TaZr2TiN4 (Pmm2)

This crystal was modelled from HfZr2TiN4 (Pmm2; itself made from ZrN by substitution) by replacing Hf by Ta.

Structure relaxed by r2SCAN in our DFT code. Relaxed separately: PBEsol (our DFT code) and the machine-learned potential PET-OMat-S.

Computing times, on virtual CPUs of a shared AMD EPYC server
Method | k-points | One run
r2SCAN (our DFT code) | 11×8×6 | 75 s on 1 CPU
r2SCAN (VASP) | 11×8×6 | not given
PBEsol (our DFT code) | 11×8×6 | 57 s on 1 CPU
r2SCAN+SOC (our DFT code) | 11×8×6 | 2 min on 2 CPUs
mBEEF (VASP) | 11×8×6 | not given
HSE06 (our DFT code) | 9×7×5 | 48 s on 4 CPUs
PET-OMat-S | n/a | under 1 s on 1 CPU
PBEsol+DMFT (w2dynamics) | 12×8×6 | not given
One run is the wall time to compute the 8-atom cell from scratch, at fixed geometry with those k-points, plus any analysis of its bands, orbitals and charges, which differs between methods. DMFT's k-points and times are for primitive cells, which can have fewer atoms, and one run covers its bands and all the iterations of its loop.

The density of states is a broadened average over interpolated bands, and can be 20% or more from the value at the Fermi level itself.

The crystal is orthorhombic (Pmm2). Its primitive cell in fractional coordinates:
a, b, c = 3.145, 4.468, 6.297 Å; α, β, γ = 90°, 90°, 90°
N 0 0 0.9932
N 0.5 0.5 0.7363
N 0 0 0.5092
N 0.5 0.5 0.2609
Ti 0 0.5 0.5013
Zr 0 0.5 0.9965
Zr 0.5 0 0.2577
Ta 0.5 0 0.7449

Property | Method and value
Formation energy (eV/atom) | r2SCAN gives −1.692, PBEsol gives −1.703, PET-OMat-S gives −1.571
Volume per atom (Å³) | r2SCAN gives 11.06, PBEsol gives 10.84, PET-OMat-S gives 11.17
Bulk modulus (GPa) | PBEsol gives 294, PET-OMat-S gives 267
Density of states at E_F (states/eV per atom) | r2SCAN gives 0.36, PBEsol gives 0.36
Shear modulus (GPa) | PBEsol gives 170, PET-OMat-S gives 121
Debye temperature from elasticity (K) | PBEsol gives 652, PET-OMat-S gives 555
Highest phonon at Γ (cm⁻¹) | PBEsol gives 592, PET-OMat-S gives 567

It has no band gap in r2SCAN, and the states at the Fermi level are mainly Ti d, Zr d and Ta d. It has none in HSE06 either. Dynamical mean-field theory (PBEsol+DMFT in w2dynamics; U = 4.6 eV and J = 0.57 eV on Ti d; a static U of 6 eV on N p) describes the paramagnet at 600 K. Such results depend on U and J, and some true Mott insulators stay metals. The paramagnet is a Fermi liquid. It has a mass enhancement of 1.1 and no large unscreened d moment.

At 0 K, PET-OMat-S finds no imaginary vibration in a supercell of 32 atoms.